Monoclinic MgMnOS from first principles

The starting structure is that of MgO (Fm-3m), with half of the O replaced by S and half of the Mg replaced by Mn in one ordered arrangement.

VASP relaxed the cell in PBE, with PBE PAW potentials (O, Mg, S, Mn_pv), a 520 eV cutoff, Gaussian smearing of 0.02 eV. That geometry also served for the hybrid B3LYP (VASP) and PBEsol+U (Quantum ESPRESSO; U = 3.5 eV on Mn 3d with ortho-atomic projectors).

Computing times, on virtual CPUs of a shared server
Method | k-points | One run
PBE (VASP) | 9×5×5 | not given
PBEsol+U (Quantum ESPRESSO) | 9×5×5 | 5.2 min on 4 CPUs
r2SCAN (VASP) | 9×5×5 | not given
B3LYP (VASP) | 5×3×3 | not given
One run is the wall time to compute the 8-atom cell from scratch, at fixed geometry with those k-points, plus any analysis of its bands, orbitals and charges, which differs between methods.

The formation energy's elemental references include antiferromagnetic fcc Mn and the S8 molecule. Bulk MgMnOS was computed with one antiparallel order, which can lower its symmetry. At its relaxed geometry under PBE, the parallel order ends about 200 meV per magnetic atom higher, and no other order was tried.

The crystal is monoclinic (Cm). Its 8-atom cell in JSON:
{"lattice_angstrom": [[0.0, 3.2475, 0.0], [6.0751, 0.0, -0.0045], [2.5206, 0.0, -5.6756]], "species": ["O", "O", "Mg", "Mg", "S", "S", "Mn", "Mn"], "fractional": [[0.0, 0.7217, 0.7146], [0.5, 0.2217, 0.7146], [0.5, 0.9695, 0.5568], [0.0, 0.4695, 0.5568], [0.0, 0.2597, 0.2352], [0.5, 0.7597, 0.2352], [0.0, 0.0491, 0.9934], [0.5, 0.5491, 0.9934]]}

At 0 K, the machine-learned potential CHGNet 0.3.0 finds no imaginary vibration in a supercell of 16 atoms.

Property | Method and value
Band gap (eV) | PBE gives 0.43, B3LYP gives 2.14, PBEsol+U gives 0.52
Formation energy (eV/atom) | PBE gives −1.369
Volume per atom (Å³) | PBE gives 13.99
Harmonic-mean electron mass (m_e) | PBE gives 0.400

In PBE the gap is direct; the valence edge is mainly Mn d and S p.